Relaxed structures: YScInN3

The outermost plane of Y on both faces of a (010) film of YScInN3 was replaced by Al, Ga or Lu. The film has 18 atoms in its cell. They relaxed, at the in-plane lattice that an earlier step gave it.

A (010) film of YScInN3, about 7 Å thick (on the ordered crystal's own axes), with Lu for the outermost Y, relaxed in PBE (VASP):
18
Lattice="9.9368 0 0 0 3.3451 0 0 0 17.7253" pbc="T T F"
N 9.828 0 6.502
In 1.661 1.673 6.52
N 3.328 0 6.565
N 6.655 0 6.57
Lu 4.971 1.673 6.612
Sc 8.286 1.673 6.637
Y 0.088 0 8.863
Sc 3.277 0 8.863
In 6.648 0 8.863
N 1.752 1.673 8.863
N 4.835 1.673 8.863
N 8.343 1.673 8.863
Lu 4.971 1.673 11.113
Sc 8.286 1.673 11.089
N 3.328 0 11.16
N 6.655 0 11.156
N 9.828 0 11.223
In 1.661 1.673 11.205
